Relaxed structures: AuAg2In

Hydrostatic pressure was applied to AuAg2In. The atoms and the lattice relaxed at each pressure.

AuAg2In (Fm-3m), at 3 GPa, relaxed in PBE (VASP):
{"group": "Fm-3m", "cell": {"a": 6.658}, "sites": [["Ag", "8c", 0.25, 0.25, 0.25], ["Au", "4b", 0, 0, 0.5], ["In", "4a", 0, 0, 0]]}

AuAg2In (Fm-3m), at 6 GPa, relaxed in PBE (VASP):
{"group": "Fm-3m", "cell": {"a": 6.6}, "sites": [["Ag", "8c", 0.25, 0.25, 0.25], ["Au", "4b", 0, 0, 0.5], ["In", "4a", 0, 0, 0]]}

AuAg2In (Fm-3m), at 12 GPa, relaxed in PBE (VASP):
{"group": "Fm-3m", "cell": {"a": 6.505}, "sites": [["Ag", "8c", 0.25, 0.25, 0.25], ["Au", "4b", 0, 0, 0.5], ["In", "4a", 0, 0, 0]]}
